Computed properties of CaRhCu4 (F-43m)

This crystal was modelled from CaAgCu4 (F-43m) by replacing Ag by Rh.

The geometry is from r2SCAN (our DFT code, 500 eV cutoff) under symmetry constraints. Values from PBEsol (our DFT code) follow a separate relaxation.

Computing times, on virtual CPUs of a shared Intel Xeon server
Method | k-points | One run
r2SCAN (our DFT code) | 10×10×10 | 82 s on 1 CPU
PBEsol (our DFT code) | 10×10×10 | 34 s on 1 CPU
MS2 (GPAW) | 10×10×10 | not given
HSE06 (our DFT code) | 8×8×8 | 97 s on 6 CPUs
HISS+SOC (our DFT code) | 8×8×8 | 4.9 min on 16 CPUs
One run is the wall time to compute the 6-atom cell from scratch, at fixed geometry with those k-points, plus any analysis of its bands, orbitals and charges, which differs between methods.

The plasma energy is the unscreened one, from the bands' slopes on the Fermi surface, which was sampled on a fine grid of its own, and not on the k-mesh. It is not the plasmon's energy, which is shifted by transitions between bands. Among metals that have been measured, Drude fits to optical data mostly come within 10% of such values for simple and noble metals. They are up to about 40% lower for transition metals and their compounds, and lower still for strongly correlated ones. The resistivity is only the part that phonons cause in a perfect, ordered crystal, by the Boltzmann equation with harmonic phonons and no thermal expansion. In tests, half of 74 compounds measured 1.1 to 2 times r2SCAN's value, or 1.2 to 2.1 times PBEsol's, in part from their defects. A quarter measured more, carbides often several times as much, and a few about a third less than was computed.

Property | r2SCAN | PBEsol
Formation energy (eV/atom) | −0.080 | −0.064
Volume per atom (Å³) | 14.08 | 13.82
Resistivity from phonons at 300 K (mean over directions), in μΩ cm | 22.7 | 21.5
Drude plasma energy (mean over directions), in eV | 3.51 | 3.40

It has no band gap in r2SCAN, and the states at the Fermi level are mainly Rh d and Cu s. It has none in HSE06 or HISS+SOC either.

At 0 K, r2SCAN finds no imaginary vibration in a supercell of 48 atoms.

{"space_group": "F-43m (No. 216)", "abc_angstrom": [6.965, 6.965, 6.965], "angles": [90, 90, 90], "sites": [["Ca", "4a", 0, 0, 0], ["Cu", "16e", 0.1242, 0.1242, 0.6242], ["Rh", "4c", 0.25, 0.25, 0.25]]}